Crystal record: ScZrMn4 (F-43m)

ScZrMn4 was derived from HfZrMn4 (F-43m) by replacing Hf by Sc.

Method
Our DFT code relaxed the cell in PBEsol, with our DFT code's soft PAW datasets, plane waves to 420 eV, Gaussian smearing of 0.1 eV. A copy was also relaxed with the hybrid HSE06 (our DFT code), the machine-learned potential SevenNet-l3i5 and r2SCAN (VASP).

Computing times, on virtual CPUs of a shared AMD EPYC server
Method | k-points | One run
PBEsol (our DFT code) | 9×9×9 | 38 s on 1 CPU
r2SCAN (VASP) | 9×9×9 | not given
HSE06 (our DFT code) | 7×7×7 | 79 s on 8 CPUs
SevenNet-l3i5 | n/a | under 1 s on 1 CPU
PBEsol+DMFT (w2dynamics) | 16×16×16 | not given
One run is the wall time to compute the 6-atom cell from scratch, at fixed geometry with those k-points, plus any analysis of its bands, orbitals and charges, which differs between methods. DMFT's k-points and times are for primitive cells, which can have fewer atoms, and one run covers its bands and all the iterations of its loop.

The formation energy's elemental references include antiferromagnetic fcc Mn. HSE06 tends to make a metal's bands too wide and its moments too large, so a GGA is often nearer to measurement. The density of states is a broadened average over interpolated bands, and can be 20% or more from the value at the Fermi level itself. The spins were started parallel, and another order may lie lower.

Structure
The crystal is cubic, F-43m (No. 216), with a = 6.884 Å. Its sites are Mn 16e (0.125, 0.125, 0.625); Zr 4c (1/4, 1/4, 1/4); Sc 4a (0, 0, 0).

Properties
Property | Method and value
Formation energy (eV/atom) | PBEsol gives −0.205, SevenNet-l3i5 gives −0.215
Spin moment per atom (μB) | PBEsol gives 0.31, HSE06 gives 2.18, r2SCAN gives 1.80
Volume per atom (Å³) | PBEsol gives 13.59, SevenNet-l3i5 gives 14.31
Bulk modulus (GPa) | PBEsol gives 194, SevenNet-l3i5 gives 172
Density of states at E_F (states/eV per atom) | PBEsol gives 1.23, HSE06 gives 0.38, r2SCAN gives 1.04
Shear modulus (GPa) | PBEsol gives 31, SevenNet-l3i5 gives 30
Debye temperature from elasticity (K) | PBEsol gives 291, SevenNet-l3i5 gives 290

It has no band gap in PBEsol, and the states at the Fermi level are mainly Mn d. It has none in HSE06 either. r2SCAN-L in the program VASP has no result, as it failed a test of convergence. Dynamical mean-field theory (PBEsol+DMFT in w2dynamics; U = 6 eV and J = 0.76 eV on Mn d) describes the paramagnet at 600 K. Such results depend on U and J. The paramagnet is a Fermi liquid. It has a mass enhancement of 1.8 and unscreened d moments of up to 0.8 μB.

Stability
At 0 K, PBEsol finds no imaginary vibration at the zone centre, though r2SCAN finds it unstable, with imaginary vibration at the zone centre (down to 61i cm⁻¹).